Hexagonal CaMg6Lu from first principles

CaMg6Lu was modelled from CaMg6La (Amm2) by replacing La by Lu.

How was it computed?
The geometry is from PBEsol (VASP, 500 eV cutoff) under symmetry constraints. Single-point runs followed with the hybrid HSE06 (our DFT code). Values from the machine-learned potential MACE-MPA-0 follow a separate relaxation.

Computing times, on virtual CPUs of a shared AMD EPYC server
Method | k-points | One run
PBEsol (VASP) | 7×6×6 | not given
r2SCAN (our DFT code) | 7×6×6 | 28 s on 1 CPU
HISS (our DFT code) | 6×5×5 | 3.4 min on 4 CPUs
HSE06 (our DFT code) | 6×5×5 | 3.5 min on 4 CPUs
MACE-MPA-0 | n/a | under 1 s on 1 CPU
One run is the wall time to compute the 8-atom cell from scratch, at fixed geometry with those k-points, plus any analysis of its bands, orbitals and charges, which differs between methods.

HSE06 tends to make a metal's bands too wide and its moments too large, so a GGA is often nearer to measurement. The density of states is a broadened average over interpolated bands, and can be 20% or more from the value at the Fermi level itself.

Where are the atoms?
data_CaMg6Lu
_symmetry_space_group_name_H-M 'P-6m2'
_symmetry_Int_Tables_number 187
_cell_length_a 6.651
_cell_length_b 6.651
_cell_length_c 5.187
_cell_angle_alpha 90
_cell_angle_beta 90
_cell_angle_gamma 120
loop_
_atom_site_label
_atom_site_fract_x
_atom_site_fract_y
_atom_site_fract_z
Mg1 0.0022 0.5011 0
Mg2 0.1738 0.3476 0.5
Ca1 0 0 0
Lu1 0.6667 0.3333 0.5

What does the calculation predict?
Property | Method and value
Formation energy (eV/atom) | PBEsol gives −0.031, MACE-MPA-0 gives −0.042
Volume per atom (Å³) | PBEsol gives 24.84, MACE-MPA-0 gives 25.39
Bulk modulus (GPa) | MACE-MPA-0 gives 36
Density of states at E_F (states/eV per atom) | PBEsol gives 0.77, HSE06 gives 0.62
Shear modulus (GPa) | MACE-MPA-0 gives 12
Debye temperature from elasticity (K) | MACE-MPA-0 gives 231

It has no band gap in PBEsol, and the states at the Fermi level are mainly Lu d and Mg p. It has none in HISS or HSE06 either.

What is known of its stability?
At 0 K, PBEsol in our DFT code finds no imaginary vibration at the zone centre.